CrMnSb2O6 (R3)

The starting structure is that of Bi2CrFeO6 (R3), with Fe replaced by Mn, and Bi replaced by Sb.

Method
VASP relaxed the atoms and the lattice in PBE+U, with PBE PAW potentials (O, Cr_pv, Mn_pv, Sb), a 520 eV cutoff, Gaussian smearing of 0.05 eV, U = 3.7 eV on Cr d, U = 3.9 eV on Mn d and 5×5×5 k-points along the computed cell's own vectors. r2SCAN was run once at that geometry, with no U, from the same starting spins. Its potential for Cr has the 3p shell in the core. The spins are collinear and spin–orbit coupling is left out, so no moment has an orbital part. An atom's moment is the part within a sphere round it, so the atoms' moments needn't add up to the cell's. In a test, such moments on V to Ni lay typically 0.2 to 0.4 μB from measured ordered moments. In a test, a search of spin orders like the one below ended with antiparallel spins for three in four known antiferromagnets, and with parallel ones for seven in eight ferromagnets.

Computing times, on virtual CPUs of a shared Intel Xeon server
Method | k-points | Work | Runs | Total CPU time
PBE+U (VASP) | 5×5×5 | 1 cell of 20 atoms, relaxed | 9 | 4.5 h
r2SCAN (VASP) | 5×5×5 | 1 cell of 20 atoms, fixed geometry | 1 | 81 min
A total includes any relaxation, mostly from another method's geometry, and further runs for band edges, spin states, other properties or references, whose cells and meshes can differ.

A machine-learned potential finds that the relaxed structure, once disturbed, distorts and gains about 23 meV per atom or more. In a metal, r2SCAN tends to overstate moments. The PBE+U formation energy is against the pure elements, each relaxed by the same method but with no U on Cr or Mn. It includes the fitted corrections of Wang et al. (2021) that the Materials Project uses: −0.687 eV for each O, −1.999 eV for each Cr and −1.668 eV for each Mn. In a test on known compounds, such values lay typically 0.05 eV per atom from measured enthalpies, and over 0.18 in one case of ten. It doesn't show whether the crystal is stable against other compounds.

Results
Property | Method and value
Net spin moment of the 20-atom cell | PBE+U gives 14.00 μB, r2SCAN gives 14.00 μB
Formation energy | PBE+U gives −1.844 eV/atom
Volume | PBE+U gives 13.22 Å³ per atom

In PBE+U the state given has parallel spins, and no gap or one of under 0.1 eV. Its spins started with sizes of 4 μB on Cr and 5 μB on Mn. The crystal was first relaxed from a start with parallel spins, and two other patterns of signs were then tried at that geometry. The first state is the one given. The nearest other had antiparallel spins that don't cancel, with a net moment of 2.00 μB for this cell, and lay 93 meV per atom of Cr or Mn above it. An order that wasn't tried may lie lower. The relaxation kept the symmetry of the atoms and their starting spins. Any distortions of under 0.02 Å were then averaged out.

Structure
The crystal is trigonal (R3). Its 20-atom cell in JSON:
{"lattice_angstrom": [[2.8281, 4.8984, 0.0], [-2.8281, 4.8984, 0.0], [0.0, -3.2656, 9.5427]], "species": ["O", "O", "O", "O", "O", "O", "O", "O", "O", "O", "O", "O", "Cr", "Cr", "Mn", "Mn", "Sb", "Sb", "Sb", "Sb"], "fractional": [[0.0012, 0.5138, 0.9358], [0.5012, 0.0138, 0.4358], [0.4207, 0.0012, 0.9358], [0.9207, 0.5012, 0.4358], [0.5138, 0.4207, 0.9358], [0.0138, 0.9207, 0.4358], [0.6681, 0.7615, 0.6888], [0.1681, 0.2615, 0.1888], [0.2592, 0.6681, 0.6888], [0.7592, 0.1681, 0.1888], [0.7615, 0.2592, 0.6888], [0.2615, 0.7592, 0.1888], [0.1129, 0.1129, 0.3388], [0.6129, 0.6129, 0.8388], [0.8645, 0.8645, 0.5935], [0.3645, 0.3645, 0.0935], [0.2629, 0.2629, 0.7886], [0.7629, 0.7629, 0.2886], [0.0125, 0.0125, 0.0374], [0.5125, 0.5125, 0.5374]]}

Spin moments in μB, in the same order of atoms:
PBE+U: −0.06 −0.06 −0.06 −0.06 −0.06 −0.06 −0.06 −0.06 −0.06 −0.06 −0.06 −0.06 2.98 2.98 4.12 4.12 0.02 0.02 0.02 0.02
r2SCAN: −0.02 −0.02 −0.02 −0.02 −0.02 −0.02 −0.01 −0.01 −0.01 −0.01 −0.01 −0.01 2.90 2.90 3.91 3.91 0.02 0.02 0.02 0.02